Relaxed structures: ZrS2

A uniaxial stress strained ZrS2 along [0001]. Positive strain is tensile. The atoms and the rest of the lattice relaxed, so that the only stress is the imposed one.

ZrS2 (P63mc), +1.2% uniaxial strain along [0001], relaxed in HSE06+D3 (VASP):
{"group": "P6_3mc", "cell": {"a": 3.661, "c": 12.277}, "sites": [["S", "2a", 0, 0, 0.1171], ["S", "2b", "1/3", "2/3", 0.3828], ["Zr", "2b", "1/3", "2/3", 0.9999]]}

ZrS2 (P63mc), +1.2% uniaxial strain along [0001], relaxed in rev-vdW-DF2 (Quantum ESPRESSO):
{"group": "P6_3mc", "cell": {"a": 3.658, "c": 11.942}, "sites": [["S", "2a", 0, 0, 0.1222], ["S", "2b", "1/3", "2/3", 0.3778], ["Zr", "2b", "1/3", "2/3", 0.9999]]}

ZrS2 (P63mc), +1.2% uniaxial strain along [0001], relaxed in r2SCAN+D3(BJ) (VASP):
{"group": "P6_3mc", "cell": {"a": 3.67, "c": 11.938}, "sites": [["S", "2a", 0, 0, 0.1208], ["S", "2b", "1/3", "2/3", 0.3792], ["Zr", "2b", "1/3", "2/3", 0.9999]]}

ZrS2 (P63mc), +2.4% uniaxial strain along [0001], relaxed in HSE06+D3 (VASP):
{"group": "P6_3mc", "cell": {"a": 3.66, "c": 12.423}, "sites": [["S", "2a", 0, 0, 0.1159], ["S", "2b", "1/3", "2/3", 0.3841], ["Zr", "2b", "1/3", "2/3", 0.9999]]}

ZrS2 (P63mc), +2.4% uniaxial strain along [0001], relaxed in rev-vdW-DF2 (Quantum ESPRESSO):
{"group": "P6_3mc", "cell": {"a": 3.656, "c": 12.084}, "sites": [["S", "2a", 0, 0, 0.1209], ["S", "2b", "1/3", "2/3", 0.3791], ["Zr", "2b", "1/3", "2/3", 0.9999]]}

ZrS2 (P63mc), +2.4% uniaxial strain along [0001], relaxed in r2SCAN+D3(BJ) (VASP):
{"group": "P6_3mc", "cell": {"a": 3.669, "c": 12.079}, "sites": [["S", "2a", 0, 0, 0.1196], ["S", "2b", "1/3", "2/3", 0.3804], ["Zr", "2b", "1/3", "2/3", 0.9999]]}

ZrS2 (P63mc), +3.6% uniaxial strain along [0001], relaxed in HSE06+D3 (VASP):
{"group": "P6_3mc", "cell": {"a": 3.66, "c": 12.569}, "sites": [["S", "2a", 0, 0, 0.1146], ["S", "2b", "1/3", "2/3", 0.3853], ["Zr", "2b", "1/3", "2/3", 0.9999]]}

ZrS2 (P63mc), +3.6% uniaxial strain along [0001], relaxed in rev-vdW-DF2 (Quantum ESPRESSO):
{"group": "P6_3mc", "cell": {"a": 3.655, "c": 12.226}, "sites": [["S", "2a", 0, 0, 0.1197], ["S", "2b", "1/3", "2/3", 0.3803], ["Zr", "2b", "1/3", "2/3", 0.9999]]}

ZrS2 (P63mc), +3.6% uniaxial strain along [0001], relaxed in r2SCAN+D3(BJ) (VASP):
{"group": "P6_3mc", "cell": {"a": 3.667, "c": 12.221}, "sites": [["S", "2a", 0, 0, 0.1184], ["S", "2b", "1/3", "2/3", 0.3816], ["Zr", "2b", "1/3", "2/3", 0.9999]]}

ZrS2 (P63mc), +3.6% uniaxial strain along [0001], other dimensions held, relaxed in HSE06+D3 (VASP):
{"group": "P6_3mc", "cell": {"a": 3.663, "c": 12.569}, "sites": [["S", "2a", 0, 0, 0.1145], ["S", "2b", "1/3", "2/3", 0.3854], ["Zr", "2b", "1/3", "2/3", 0.9999]]}

ZrS2 (P63mc), +3.6% uniaxial strain along [0001], other dimensions held, relaxed in rev-vdW-DF2 (Quantum ESPRESSO):
{"group": "P6_3mc", "cell": {"a": 3.66, "c": 12.226}, "sites": [["S", "2a", 0, 0, 0.1195], ["S", "2b", "1/3", "2/3", 0.3805], ["Zr", "2b", "1/3", "2/3", 0.9999]]}

ZrS2 (P63mc), +3.6% uniaxial strain along [0001], other dimensions held, relaxed in r2SCAN+D3(BJ) (VASP):
{"group": "P6_3mc", "cell": {"a": 3.673, "c": 12.221}, "sites": [["S", "2a", 0, 0, 0.1182], ["S", "2b", "1/3", "2/3", 0.3818], ["Zr", "2b", "1/3", "2/3", 0.9999]]}
